Relaxed structures: TiRuNiAl

The amount of Sc in TiRuNiAl was varied, by putting it in place of one Ti atom in cells of 32 and 16 atoms. In each cell the atoms and the lattice relaxed.

TiRuNiAl (P4mm), relaxed in MS2 (GPAW):
{"group": "P4mm", "cell": {"a": 3.05, "c": 5.702}, "sites": [["Al", "1a", 0, 0, 0.9922], ["Ni", "1b", 0.5, 0.5, 0.7535], ["Ru", "1b", 0.5, 0.5, 0.2524], ["Ti", "1a", 0, 0, 0.5019]]}

Sc substituting for Ti in TiRuNiAl (P4mm), 12.5% Sc, relaxed in PBEsol (VASP):
{"group": "I4mm", "cell": {"a": 8.607, "c": 11.434}, "sites": [["Al", "2a", 0, 0, 0.0033], ["Al", "2a", 0, 0, 0.5], ["Al", "4b", 0, 0.5, 0.0029], ["Al", "8c", 0.2499, 0.2499, 0.5042], ["Ni", "8d", 0, 0.2506, 0.1238], ["Ni", "8d", 0, 0.2573, 0.6208], ["Ru", "8d", 0, 0.2495, 0.3731], ["Ru", "8d", 0, 0.254, 0.8758], ["Sc", "2a", 0, 0, 0.7455], ["Ti", "2a", 0, 0, 0.2498], ["Ti", "4b", 0, 0.5, 0.2503], ["Ti", "8c", 0.25, 0.25, 0.2511]]}

Sc substituting for Ti in TiRuNiAl (P4mm), 25% Sc, relaxed in PBEsol (VASP):
{"group": "I4mm", "cell": {"a": 6.1, "c": 11.486}, "sites": [["Al", "2a", 0, 0, 0.4998], ["Al", "2a", 0, 0, 0.9997], ["Al", "4b", 0, 0.5, 0.4955], ["Ni", "8c", 0.2418, 0.2418, 0.8785], ["Ru", "8c", 0.2472, 0.2472, 0.6243], ["Sc", "2a", 0, 0, 0.2549], ["Ti", "2a", 0, 0, 0.7489], ["Ti", "4b", 0, 0.5, 0.2473]]}

Sc substituting for Ti in TiRuNiAl (P4mm), 25% Sc, relaxed in MS2 (GPAW):
{"group": "I4mm", "cell": {"a": 6.127, "c": 11.511}, "sites": [["Al", "2a", 0, 0, 0.4995], ["Al", "2a", 0, 0, 0.9996], ["Al", "4b", 0, 0.5, 0.4956], ["Ni", "8c", 0.2418, 0.2418, 0.8784], ["Ru", "8c", 0.2472, 0.2472, 0.6237], ["Sc", "2a", 0, 0, 0.255], ["Ti", "2a", 0, 0, 0.7498], ["Ti", "4b", 0, 0.5, 0.2482]]}
